Computed properties of Zr2TiS3H3Br3 (Cm)

This crystal was built from ZrSHBr (R3m) by replacing 33.3% of the Zr by Ti in an ordered pattern.

The geometry is from HSE06+D3 (VASP, 520 eV cutoff) under symmetry constraints. Values from r2SCAN+D3(BJ) (our DFT code) and the machine-learned potential PET-OMat-S+D3(BJ) follow a separate relaxation.

Computing times, on virtual CPUs of a shared AMD EPYC server
Method | k-points | One run
HSE06+D3 (VASP) | 2×2×2 | not given
r2SCAN+D3(BJ) (our DFT code) | 5×5×4 | 67 s on 1 CPU
rSCAN (Quantum ESPRESSO) | 5×5×4 | not given
mTASK (VASP) | 5×5×4 | not given
DD-r2SCANH (VASP) | 3×3×2 | not given
PET-OMat-S+D3(BJ) | n/a | under 1 s on 1 CPU
PBEsol+DMFT (w2dynamics) | 6×6×6 | not given
One run is the wall time to compute the 12-atom cell from scratch, at fixed geometry with those k-points, plus any analysis of its bands, orbitals and charges, which differs between methods. One run of DD-r2SCANH (VASP) leaves out the run for its permittivity. Semilocal runs correct the energies, forces and stresses of HSE06+D3 (VASP) for a coarse k-mesh, and a single run's time leaves them out. DMFT's k-points and times are for primitive cells, which can have fewer atoms, and one run covers its bands and all the iterations of its loop.

The formation energy's elemental references include the Br2 molecule and the S8 molecule. HSE06+D3 (VASP): In tests on layered crystals, this functional mostly had a layer's own lattice within 1%, but put the layers 2 to 3% too far apart. The HSE06+D3 k-mesh is coarse, which can put its gap about 0.1 eV off.

The crystal is monoclinic (Cm). Its primitive cell in extended XYZ format, in Å:
12
Lattice="-5.1882 -2.9954 0.0021 -0.0002 -5.9905 0.001 1.7276 0.9974 6.6627" pbc="T T T"
H -3.46 -3.917 6.554
H 0.066 -4.034 6.553
H -1.799 -1.039 6.553
S -1.663 -0.96 1.539
S -3.524 -3.956 1.539
S 0 -4.069 1.538
Br -1.761 -2.98 4.75
Br -3.461 -6.025 4.751
Br 0.027 0.016 4.753
Ti 0 0 0.013
Zr -0.002 -1.998 6.655
Zr -1.731 -4.993 6.656

Property | Method and value
Band gap (eV) | HSE06+D3 gives 2.32, r2SCAN+D3(BJ) gives 1.61
Formation energy (eV/atom) | r2SCAN+D3(BJ) gives −1.391, PET-OMat-S+D3(BJ) gives −1.300
Volume per atom (Å³) | HSE06+D3 gives 17.26, r2SCAN+D3(BJ) gives 17.19, PET-OMat-S+D3(BJ) gives 16.68
Bulk modulus (GPa) | PET-OMat-S+D3(BJ) gives 50

In HSE06+D3 the gap is indirect; the conduction edge is mainly Ti d. Dynamical mean-field theory (PBEsol+DMFT in w2dynamics; U = 4.6 eV and J = 0.57 eV on Ti d; a static U of 3 eV on Br p and 3 eV on S p) describes the paramagnet at 600 K. Such results depend on U and J, and a gap is typically 0.6 eV off. The paramagnet is an insulator, whose states are 7% Ti d just below the gap and 67% just above. It has a gap of about 1.4 eV and no large unscreened d moment.

At 0 K, HSE06+D3 finds no imaginary vibration at the zone centre. Its HSE06+D3 energy of mixing from ZrSHBr and TiSHBr in the R3m structure is +14 meV/atom.